Sc2ZnAl3 (Pmm2)

The starting structure is a calculated one from the Alexandria database (agm003413214).

Method
The geometry is from r2SCAN (our DFT code, 500 eV cutoff) under symmetry constraints. Values from PBEsol (our DFT code) follow a separate relaxation.

Computing times, on virtual CPUs of a shared AMD EPYC server
Method | k-points | One run
r2SCAN (our DFT code) | 11×8×5 | 54 s on 1 CPU
PBEsol (our DFT code) | 11×8×5 | 33 s on 1 CPU
r2SCAN+SOC (our DFT code) | 11×8×5 | 1.8 min on 6 CPUs
HSE06 (our DFT code) | 9×7×4 | 92 s on 2 CPUs
HSE12s (our DFT code) | 9×7×4 | 74 s on 2 CPUs
One run is the wall time to compute the 6-atom cell from scratch, at fixed geometry with those k-points, plus any analysis of its bands, orbitals and charges, which differs between methods.

The plasma energy is the unscreened one, from the bands' slopes on the Fermi surface, which was sampled on a fine grid of its own, and not on the k-mesh. It is not the plasmon's energy, which is shifted by transitions between bands. Among metals that have been measured, Drude fits to optical data mostly come within 10% of such values for simple and noble metals. They are up to about 40% lower for transition metals and their compounds, and lower still for strongly correlated ones. The mean over directions is a root mean square. The product ρλ of resistivity and mean free path follows from the Fermi surface alone, which was sampled on a fine grid of its own, and not on the k-mesh. It assumes one mean free path λ for all electrons, and gives neither ρ nor λ by itself. The smaller it is, the less resistivity a thin film's or wire's surfaces add. As a guide to real films it is rough: among metals that have been measured, fits to resistivity against thickness match it for some, and are larger for most, at times tenfold. The mean over directions is a harmonic one.

Structure
The crystal is orthorhombic (Pmm2). Its primitive cell in extended XYZ format, in Å:
6
Lattice="3.1951 0 0 0 4.4178 0 0 0 7.6265" pbc="T T T"
Al 1.598 0 2.576
Al 1.598 2.209 1.257
Al 1.598 2.209 6.299
Sc 0 0 0
Sc 0 2.209 3.79
Zn 1.598 0 5.087

Properties
Property | r2SCAN | PBEsol
Formation energy (eV/atom) | −0.512 | −0.475
Volume per atom (Å³) | 17.94 | 17.62
Drude plasma energy (mean over directions), in eV | 4.33 | 4.15
Resistivity times mean free path, ρλ (mean over directions), in 10⁻¹⁶ Ω m² | 15.6 | 15.5

It has no band gap in r2SCAN, and the states at the Fermi level are mainly Sc d. It has none in HSE06 or HSE12s either. GAM in the program VASP disagrees on the formation energy, giving −0.335 eV/atom.

Stability
At 0 K, PBEsol finds an imaginary vibration in a supercell of 144 atoms, which may only come from too few k-points.